Relaxed structures: NiSi2

Biaxial strain was applied to NiSi2 in the (111) plane. Positive strain is tensile. The atoms and the rest of the lattice relaxed, so that the only stress is the imposed one.

NiSi2 (Fm-3m), relaxed in HSE12s (our DFT code):
{"group": "Fm-3m", "cell": {"a": 5.37}, "sites": [["Ni", "4a", 0, 0, 0], ["Si", "8c", 0.25, 0.25, 0.25]]}

NiSi2 (Fm-3m), +1.2% biaxial strain in the (111) plane, relaxed in r2SCAN (our DFT code):
{"group": "R-3m", "cell": {"a": 3.853, "c": 9.255}, "sites": [["Ni", "3a", 0, 0, 0], ["Si", "6c", 0, 0, 0.2515]]}

NiSi2 (Fm-3m), +1.2% biaxial strain in the (111) plane, relaxed in PBEsol (our DFT code):
{"group": "R-3m", "cell": {"a": 3.856, "c": 9.244}, "sites": [["Ni", "3a", 0, 0, 0], ["Si", "6c", 0, 0, 0.2518]]}

NiSi2 (Fm-3m), +1.2% biaxial strain in the (111) plane, relaxed in r2SCAN+rVV10 (our DFT code):
{"group": "R-3m", "cell": {"a": 3.846, "c": 9.238}, "sites": [["Ni", "3a", 0, 0, 0], ["Si", "6c", 0, 0, 0.2515]]}

NiSi2 (Fm-3m), +1.2% biaxial strain in the (111) plane, relaxed in HSE06 (our DFT code):
{"group": "R-3m", "cell": {"a": 3.853, "c": 9.237}, "sites": [["Ni", "3a", 0, 0, 0], ["Si", "6c", 0, 0, 0.2516]]}

NiSi2 (Fm-3m), +1.2% biaxial strain in the (111) plane, relaxed in LDA (CP2K):
{"group": "R-3m", "cell": {"a": 3.819, "c": 9.156}, "sites": [["Ni", "3a", 0, 0, 0], ["Si", "6c", 0, 0, 0.2517]]}

NiSi2 (Fm-3m), +2.4% biaxial strain in the (111) plane, relaxed in r2SCAN (our DFT code):
{"group": "R-3m", "cell": {"a": 3.898, "c": 9.183}, "sites": [["Ni", "3a", 0, 0, 0], ["Si", "6c", 0, 0, 0.2531]]}

NiSi2 (Fm-3m), +2.4% biaxial strain in the (111) plane, relaxed in PBEsol (our DFT code):
{"group": "R-3m", "cell": {"a": 3.901, "c": 9.165}, "sites": [["Ni", "3a", 0, 0, 0], ["Si", "6c", 0, 0, 0.2534]]}

NiSi2 (Fm-3m), +2.4% biaxial strain in the (111) plane, relaxed in r2SCAN+rVV10 (our DFT code):
{"group": "R-3m", "cell": {"a": 3.892, "c": 9.166}, "sites": [["Ni", "3a", 0, 0, 0], ["Si", "6c", 0, 0, 0.2531]]}

NiSi2 (Fm-3m), +2.4% biaxial strain in the (111) plane, relaxed in HSE06 (our DFT code):
{"group": "R-3m", "cell": {"a": 3.899, "c": 9.173}, "sites": [["Ni", "3a", 0, 0, 0], ["Si", "6c", 0, 0, 0.2529]]}

NiSi2 (Fm-3m), +2.4% biaxial strain in the (111) plane, relaxed in LDA (CP2K):
{"group": "R-3m", "cell": {"a": 3.864, "c": 9.076}, "sites": [["Ni", "3a", 0, 0, 0], ["Si", "6c", 0, 0, 0.2534]]}

NiSi2 (Fm-3m), +3.6% biaxial strain in the (111) plane, relaxed in r2SCAN (our DFT code):
{"group": "R-3m", "cell": {"a": 3.944, "c": 9.12}, "sites": [["Ni", "3a", 0, 0, 0], ["Si", "6c", 0, 0, 0.2545]]}

NiSi2 (Fm-3m), +3.6% biaxial strain in the (111) plane, relaxed in PBEsol (our DFT code):
{"group": "R-3m", "cell": {"a": 3.947, "c": 9.103}, "sites": [["Ni", "3a", 0, 0, 0], ["Si", "6c", 0, 0, 0.2548]]}

NiSi2 (Fm-3m), +3.6% biaxial strain in the (111) plane, relaxed in r2SCAN+rVV10 (our DFT code):
{"group": "R-3m", "cell": {"a": 3.937, "c": 9.101}, "sites": [["Ni", "3a", 0, 0, 0], ["Si", "6c", 0, 0, 0.2545]]}

NiSi2 (Fm-3m), +3.6% biaxial strain in the (111) plane, relaxed in HSE06 (our DFT code):
{"group": "R-3m", "cell": {"a": 3.945, "c": 9.118}, "sites": [["Ni", "3a", 0, 0, 0], ["Si", "6c", 0, 0, 0.2541]]}

NiSi2 (Fm-3m), +3.6% biaxial strain in the (111) plane, relaxed in HSE12s (our DFT code):
{"group": "R-3m", "cell": {"a": 3.934, "c": 9.091}, "sites": [["Ni", "3a", 0, 0, 0], ["Si", "6c", 0, 0, 0.2541]]}

NiSi2 (Fm-3m), +3.6% biaxial strain in the (111) plane, relaxed in LDA (CP2K):
{"group": "R-3m", "cell": {"a": 3.91, "c": 9.012}, "sites": [["Ni", "3a", 0, 0, 0], ["Si", "6c", 0, 0, 0.2547]]}

NiSi2 (Fm-3m), +3.6% biaxial strain in the (111) plane, other dimensions held, relaxed in r2SCAN (our DFT code):
{"group": "R-3m", "cell": {"a": 3.944, "c": 9.325}, "sites": [["Ni", "3a", 0, 0, 0], ["Si", "6c", 0, 0, 0.2528]]}

NiSi2 (Fm-3m), +3.6% biaxial strain in the (111) plane, other dimensions held, relaxed in PBEsol (our DFT code):
{"group": "R-3m", "cell": {"a": 3.947, "c": 9.332}, "sites": [["Ni", "3a", 0, 0, 0], ["Si", "6c", 0, 0, 0.2528]]}

NiSi2 (Fm-3m), +3.6% biaxial strain in the (111) plane, other dimensions held, relaxed in r2SCAN+rVV10 (our DFT code):
{"group": "R-3m", "cell": {"a": 3.937, "c": 9.309}, "sites": [["Ni", "3a", 0, 0, 0], ["Si", "6c", 0, 0, 0.2528]]}

NiSi2 (Fm-3m), +3.6% biaxial strain in the (111) plane, other dimensions held, relaxed in HSE06 (our DFT code):
{"group": "R-3m", "cell": {"a": 3.945, "c": 9.327}, "sites": [["Ni", "3a", 0, 0, 0], ["Si", "6c", 0, 0, 0.2524]]}

NiSi2 (Fm-3m), +3.6% biaxial strain in the (111) plane, other dimensions held, relaxed in LDA (CP2K):
{"group": "R-3m", "cell": {"a": 3.91, "c": 9.244}, "sites": [["Ni", "3a", 0, 0, 0], ["Si", "6c", 0, 0, 0.2527]]}
